Relaxed structures: MoIr2

The outermost plane of Ir on both faces of a (001) film of MoIr2 was replaced by Co, Ni or Rh. The film has 15 atoms in its cell. They relaxed, at the in-plane lattice that an earlier step gave it.

A (001) film of MoIr2, about 11 Å thick ({0001} on the underlying hexagonal axes), relaxed in PBEsol:
15
Lattice="7.2897 0.0016 0 -0.5182 2.6977 0 0 0 21.7431" pbc="T T F"
Ir 3.099 0.595 6.53
Ir 0.562 1.506 6.537
Mo 5.201 2.398 6.61
Mo 1.564 0.3 8.66
Ir 6.253 1.201 8.679
Ir 3.621 2.094 8.678
Ir 3.156 0.606 10.872
Ir 0.534 1.501 10.872
Mo 5.21 2.399 10.872
Mo 1.564 0.3 13.083
Ir 6.253 1.201 13.064
Ir 3.621 2.094 13.065
Mo 5.201 2.398 15.134
Ir 3.099 0.595 15.213
Ir 0.562 1.506 15.206

A (001) film of MoIr2, about 11 Å thick ({0001} on the underlying hexagonal axes), with Co for the outermost Ir, spin-polarized, relaxed in PBEsol:
15
Lattice="7.2897 0.0016 0 -0.5182 2.6977 0 0 0 21.6821" pbc="T T F"
Mo 5.186 2.395 6.611
Co 3.049 0.586 6.668
Co 0.631 1.52 6.668
Ir 6.273 1.205 8.643
Ir 3.611 2.092 8.628
Mo 1.563 0.3 8.654
Ir 3.144 0.604 10.841
Ir 0.527 1.5 10.841
Mo 5.202 2.398 10.841
Mo 1.563 0.3 13.028
Ir 6.273 1.205 13.039
Ir 3.611 2.092 13.054
Co 3.049 0.586 15.014
Co 0.631 1.52 15.014
Mo 5.186 2.395 15.071

A (001) film of MoIr2, about 11 Å thick ({0001} on the underlying hexagonal axes), with Ni for the outermost Ir, relaxed in PBEsol:
15
Lattice="7.2897 0.0016 0 -0.5182 2.6977 0 0 0 21.6821" pbc="T T F"
Ni 3.131 0.601 6.639
Ni 0.558 1.506 6.636
Mo 5.19 2.396 6.635
Ir 3.598 2.09 8.632
Mo 1.56 0.3 8.664
Ir 6.28 1.206 8.673
Ir 3.141 0.603 10.841
Ir 0.537 1.502 10.841
Mo 5.188 2.395 10.841
Mo 1.56 0.3 13.019
Ir 6.28 1.206 13.01
Ir 3.598 2.09 13.05
Ni 3.131 0.601 15.043
Ni 0.558 1.506 15.046
Mo 5.19 2.396 15.047

A (001) film of MoIr2, about 11 Å thick ({0001} on the underlying hexagonal axes), with Rh for the outermost Ir, relaxed in PBEsol:
15
Lattice="7.2897 0.0016 0 -0.5182 2.6977 0 0 0 21.6821" pbc="T T F"
Rh 3.136 0.602 6.514
Rh 0.532 1.501 6.51
Mo 5.193 2.396 6.612
Mo 1.567 0.301 8.622
Ir 6.259 1.202 8.665
Ir 3.608 2.092 8.658
Ir 3.157 0.606 10.841
Ir 0.542 1.503 10.841
Mo 5.211 2.4 10.841
Ir 6.259 1.202 13.017
Ir 3.608 2.092 13.025
Mo 1.567 0.301 13.06
Mo 5.193 2.396 15.07
Rh 3.136 0.602 15.168
Rh 0.532 1.501 15.172
